Hexagonal HfTi3Sn2P2 from first principles

This crystal was built from HfTi3Sb2P2 (P3m1) by rearranging the Ti and Hf atoms into a pattern of space group P3m1, then replacing Sb by Sn.

How was it computed?
The geometry is from r2SCAN (VASP, 450 eV cutoff) under symmetry constraints. Values from PBEsol (VASP) and the machine-learned potential SevenNet-0 follow a separate relaxation.

Computing times, on virtual CPUs of a shared Intel Xeon server
Method | k-points | One run
r2SCAN (VASP) | 10×10×1 | not given
r2SCAN (GPAW) | 10×10×1 | 8.5 min on 8 CPUs
PBEsol (VASP) | 10×10×1 | not given
SCAN+rVV10 (VASP) | 10×10×1 | not given
SevenNet-0 | n/a | under 1 s on 1 CPU
One run is the wall time to compute the 16-atom cell from scratch, at fixed geometry with those k-points, plus any analysis of its bands, orbitals and charges, which differs between methods.

The formation energy's elemental references include orthorhombic P. The density of states is a broadened average over interpolated bands, and can be 20% or more from the value at the Fermi level itself.

Where are the atoms?
Hexagonal, P-6m2 (No. 187), with a = 3.530 Å, c = 27.612 Å
P 2h (1/3, 2/3, 0.1224), 2h (1/3, 2/3, 0.3661)
Ti 2i (2/3, 1/3, 0.1699), 2i (2/3, 1/3, 0.3194), 2g (0, 0, 0.0751)
Hf 2g (0, 0, 0.4198)
Sn 1e (2/3, 1/3, 0), 1f (2/3, 1/3, 1/2), 2g (0, 0, 0.2445)

What does the calculation predict?
Method | Formation energy (eV/atom) | Volume per atom (Å³) | Bulk modulus (GPa) | Density of states within 0.4 eV of E_F (states/eV per atom)
r2SCAN | −0.860 | 18.62 | n/a | 0.67
PBEsol | −0.876 | 18.12 | n/a | 0.66
SevenNet-0 | −0.890 | 18.74 | 90 | n/a

It has no band gap in r2SCAN, and the states at the Fermi level are mainly Ti d.

What is known of its stability?
At 0 K, SevenNet-0 finds no imaginary vibration in a supercell of 64 atoms.